Crystal record: Pd2Au8InSn (P-1)

Pd2Au8InSn was modelled from PdAu4In (C2/m) by replacing 50% of the In by Sn in an ordered pattern.

We optimised the atoms and lattice with plane-wave r2SCAN in VASP, keeping the symmetry. For comparison we relaxed it with PBEsol (VASP) and the machine-learned potential PET-OMat-S.

Computing times, on virtual CPUs of a shared Intel Xeon server
Method | k-points | One run
r2SCAN (VASP) | 7×6×5 | not given
r2SCAN (GPAW) | 7×6×5 | 12 min on 8 CPUs
PBEsol (VASP) | 7×6×5 | not given
SCAN+rVV10 (VASP) | 7×6×5 | not given
PET-OMat-S | n/a | under 1 s on 1 CPU
One run is the wall time to compute the 12-atom cell from scratch, at fixed geometry with those k-points, plus any analysis of its bands, orbitals and charges, which differs between methods.

The density of states is a broadened average over interpolated bands, and can be 20% or more from the value at the Fermi level itself. The k-mesh alone can make changes of about 3% in the density of states, so its trend here is hardly resolved.

Formation energy (eV/atom): r2SCAN gives −0.145, PBEsol gives −0.158, PET-OMat-S gives −0.161
Volume per atom (Å³): r2SCAN gives 17.75, PBEsol gives 17.21, PET-OMat-S gives 18.17
Bulk modulus (GPa): PET-OMat-S gives 122
Density of states within 0.4 eV of E_F (states/eV per atom): r2SCAN gives 0.30, PBEsol gives 0.32

It has no band gap in r2SCAN.

At 0 K, PET-OMat-S finds no imaginary vibration in a supercell of 48 atoms.

data_Pd2Au8InSn
_symmetry_space_group_name_H-M 'P-1'
_symmetry_Int_Tables_number 2
_cell_length_a 5.25
_cell_length_b 6.315
_cell_length_c 7.063
_cell_angle_alpha 107.86
_cell_angle_beta 92.37
_cell_angle_gamma 105.37
loop_
_atom_site_label
_atom_site_fract_x
_atom_site_fract_y
_atom_site_fract_z
Pd1 0.2491 0.246 0.2547
Sn1 0 0 0.5
In1 0.5 0.5 0
Au1 0.5882 0.2546 0.5874
Au2 0.0789 0.749 0.0781
Au3 0.3317 0.0001 0.8373
Au4 0.1735 0.5038 0.6651